Relaxed structures: SiGe5N8

A uniaxial stress strained SiGe5N8 along [010]. Positive strain is tensile. Indices refer to the conventional cell of the ordered crystal (Pm). On the hexagonal axes of the simpler crystal in which Ge and Si aren't told apart, [010] is of the type <0001>. The atoms and the rest of the lattice relaxed, so that the only stress is the imposed one.

SiGe5N8 (Pm), -1.5% uniaxial strain along [010], relaxed in PBEsol (VASP):
{"group": "Pm", "cell": {"a": 7.994, "b": 3.007, "c": 8.007, "beta": 119.89}, "sites": [["Ge", "1a", 0.1711, 0, 0.7605], ["Ge", "1a", 0.5906, 0, 0.8284], ["Ge", "1b", 0.4034, 0.5, 0.1733], ["Ge", "1b", 0.7633, 0.5, 0.5925], ["Ge", "1b", 0.8348, 0.5, 0.2389], ["N", "1a", 0.3251, 0, 0.025], ["N", "1a", 0.3305, 0, 0.6573], ["N", "1a", 0.6972, 0, 0.6721], ["N", "1a", 0.9858, 0, 0.3052], ["N", "1b", 0.0249, 0.5, 0.6889], ["N", "1b", 0.3024, 0.5, 0.3398], ["N", "1b", 0.6666, 0.5, 0.3325], ["N", "1b", 0.667, 0.5, 0.9762], ["Si", "1a", 0.2373, 0, 0.4093]]}

SiGe5N8 (Pm), -1.5% uniaxial strain along [010], other dimensions held, relaxed in PBEsol (VASP):
{"group": "Pm", "cell": {"a": 7.968, "b": 3.007, "c": 7.983, "beta": 119.88}, "sites": [["Ge", "1a", 0.1704, 0, 0.7598], ["Ge", "1a", 0.5907, 0, 0.8292], ["Ge", "1b", 0.4032, 0.5, 0.1726], ["Ge", "1b", 0.7627, 0.5, 0.5925], ["Ge", "1b", 0.8355, 0.5, 0.2395], ["N", "1a", 0.3244, 0, 0.0245], ["N", "1a", 0.3307, 0, 0.6574], ["N", "1a", 0.6975, 0, 0.6728], ["N", "1a", 0.9862, 0, 0.3051], ["N", "1b", 0.0244, 0.5, 0.688], ["N", "1b", 0.303, 0.5, 0.34], ["N", "1b", 0.6664, 0.5, 0.3324], ["N", "1b", 0.6669, 0.5, 0.9767], ["Si", "1a", 0.238, 0, 0.4093]]}
